Relaxed structures: Na2UTe2O10

One point defect at a time was put into Na2UTe2O10: O vacancy (site 4 of 5); Na interstitial. The perfect cell has 30 atoms. In each cell the atoms and the lattice relaxed.

Na2UTe2O10 (C2/m), relaxed in PBEsol:
{"group": "C2/m", "cell": {"a": 12.701, "b": 3.905, "c": 8.546, "beta": 91.61}, "sites": [["Na", "4i", 0.2191, 0.5, 0.7883], ["O", "4i", 0.0016, 0.5, 0.1429], ["O", "4i", 0.0474, 0, 0.3044], ["O", "4i", 0.0836, 0.5, 0.5788], ["O", "4i", 0.1424, 0, 0.9782], ["O", "4i", 0.2054, 0.5, 0.308], ["Te", "4i", 0.0663, 0.5, 0.3511], ["U", "2a", 0, 0, 0]]}

Na2UTe2O10 (C2/m), relaxed in r2SCAN:
{"group": "C2/m", "cell": {"a": 12.56, "b": 3.894, "c": 8.565, "beta": 91.88}, "sites": [["Na", "4i", 0.218, 0.5, 0.787], ["O", "4i", 0.0004, 0.5, 0.1456], ["O", "4i", 0.0486, 0, 0.311], ["O", "4i", 0.084, 0.5, 0.5781], ["O", "4i", 0.1435, 0, 0.9817], ["O", "4i", 0.2057, 0.5, 0.3071], ["Te", "4i", 0.0663, 0.5, 0.3523], ["U", "2a", 0, 0, 0]]}

A neutral O vacancy (site 4 of 5) in Na2UTe2O10 (C2/m), 30-atom cell, relaxed in PBEsol:
29
Lattice="6.4829 1.9637 -0.0599 0.0045 7.8403 0.0135 -0.5688 3.9342 8.2956" pbc="T T T"
O 4.634 1.991 0.216
O 4.649 5.86 0.175
O 0.097 1.952 1.192
O 6.367 7.837 1.3
Na 3.558 7.953 1.42
Na 3.584 3.812 1.638
O 2.789 5.94 2.349
O 0.65 3.924 2.564
O 0.55 7.82 2.582
O 2.58 9.724 2.728
Te 1.06 5.884 2.871
Te 0.774 1.947 3.016
O 5.26 3.943 3.355
O 0.814 5.874 4.669
O 0.726 9.81 4.954
Te 4.892 7.864 5.246
Te 5.175 11.784 5.326
O 3.358 3.955 5.52
O 5.362 5.847 5.748
O 5.351 9.879 5.756
O 3.215 7.847 5.966
Na 2.267 5.829 6.489
Na 2.383 9.89 6.598
O 5.851 7.855 6.966
O 5.835 11.788 7.17
O 1.223 7.866 8.125
O 1.231 11.772 8.061
U 5.883 5.926 8.223
U 5.893 9.792 8.237

A neutral O vacancy (site 4 of 5) in Na2UTe2O10 (C2/m), 30-atom cell, relaxed in r2SCAN:
29
Lattice="6.4261 1.9589 -0.0893 0.0018 7.8297 0.017 -0.6042 3.9329 8.2703" pbc="T T T"
O 4.598 5.836 0.14
O 4.582 1.996 0.177
O 0.123 1.949 1.196
O 6.29 7.821 1.306
Na 3.554 7.94 1.438
Na 3.527 3.807 1.631
O 2.76 5.942 2.347
O 0.69 3.913 2.597
O 0.555 7.812 2.627
O 2.567 9.697 2.735
Te 1.045 5.876 2.885
Te 0.772 1.942 3.016
O 5.204 3.945 3.3
O 0.796 5.864 4.669
O 0.686 9.796 4.944
Te 4.796 7.858 5.179
Te 5.083 11.772 5.259
O 3.278 3.955 5.454
O 5.26 5.836 5.652
O 5.24 9.875 5.664
O 3.14 7.837 5.921
Na 2.215 5.819 6.476
Na 2.328 9.883 6.567
O 5.754 7.847 6.887
O 5.716 11.775 7.103
O 1.182 11.749 8.037
O 1.177 7.875 8.095
U 5.787 5.921 8.16
U 5.798 9.781 8.176

A neutral Na interstitial in Na2UTe2O10 (C2/m), 30-atom cell, spin-polarized, relaxed in PBEsol:
31
Lattice="6.3565 1.9666 0.266 0.018 7.8066 0.0027 -0.128 3.9058 8.8011" pbc="T T T"
O 4.525 1.981 0.307
O 4.507 5.863 0.32
Na 3.546 3.901 1.46
O 6.192 3.885 1.492
O 6.227 7.857 1.493
Na 3.46 7.811 2.162
O 0.286 3.903 2.644
O 2.484 2.178 2.673
O 2.498 5.619 2.705
O 0.776 7.807 2.668
Te 0.679 1.967 3.005
Te 0.689 5.839 3.015
O 5.181 3.79 4.092
O 5.191 7.963 4.055
Na 2.786 3.869 4.379
O 1.007 5.715 4.979
O 1.043 9.899 4.974
Te 5.503 7.839 6.01
Te 5.564 11.718 6.032
O 5.64 5.868 6.406
O 3.731 7.883 6.447
O 5.849 9.782 6.409
O 3.758 11.678 6.415
Na 2.754 5.893 7.26
Na 2.702 9.766 7.312
O -0.008 5.854 7.526
O 0.032 9.765 7.535
O 1.682 7.8 8.693
O 1.716 11.719 8.672
U 6.227 5.878 9.019
U 6.208 9.773 9.05
